Computed properties of LaAgPt2Tl2 (Cccm)

LaAgPt2Tl2 was derived from LaAg3Al2 (P6/mmm) by replacing 66.7% of the Ag by Pt in an ordered pattern, then replacing Al by Tl.

The geometry is from r2SCAN (our DFT code, 500 eV cutoff) under symmetry constraints. Values from the hybrid HSE06 (our DFT code), PBEsol (our DFT code) and the machine-learned potential PET-OMAD-S follow a separate relaxation.

Computing times, on virtual CPUs of a shared AMD EPYC server
Method | k-points | One run
r2SCAN (our DFT code) | 6×6×4 | 90 s on 1 CPU
r2SCAN (VASP) | 6×6×4 | not given
PBEsol (our DFT code) | 6×6×4 | 69 s on 1 CPU
mBEEF (VASP) | 6×6×4 | not given
r2SCAN+SOC (our DFT code) | 6×6×4 | 2.2 min on 6 CPUs
HSE06 (our DFT code) | 6×6×4 | 76 s on 8 CPUs
PET-OMAD-S | n/a | under 1 s on 1 CPU
One run is the wall time to compute the 12-atom cell from scratch, at fixed geometry with those k-points, plus any analysis of its bands, orbitals and charges, which differs between methods.

A machine-learned potential finds that this structure, once disturbed, distorts and gains at least 97 meV per atom. HSE06 tends to make a metal's bands too wide and its moments too large, so a GGA is often nearer to measurement. The density of states is a broadened average over interpolated bands, and can be 20% or more from the value at the Fermi level itself.

The crystal is orthorhombic, Cccm (No. 66), with a = 5.931 Å, b = 9.996 Å, c = 9.013 Å. Its sites are Tl 8h (0, 0.334, 1/4); Pt 4d (0, 1/2, 0), 4f (1/4, 3/4, 0); Ag 4e (1/4, 1/4, 0); La 4a (0, 0, 1/4).

Property | Method and value
Formation energy (eV/atom) | r2SCAN gives −0.285, HSE06 gives −0.350, PBEsol gives −0.235, PET-OMAD-S gives −0.267
Volume per atom (Å³) | r2SCAN gives 22.27, HSE06 gives 22.23, PBEsol gives 21.62, PET-OMAD-S gives 21.52
Bulk modulus (GPa) | HSE06 gives 101, PBEsol gives 110
Density of states within 0.4 eV of E_F (states/eV per atom) | r2SCAN gives 0.61, HSE06 gives 0.52, PBEsol gives 0.65
Shear modulus (GPa) | HSE06 gives 33, PBEsol gives 33
Debye temperature from elasticity (K) | HSE06 gives 189, PBEsol gives 189

It has no band gap in r2SCAN. It has none in HSE06 either.

At 0 K, r2SCAN finds it unstable, with imaginary vibration at the zone centre (down to 59i cm⁻¹).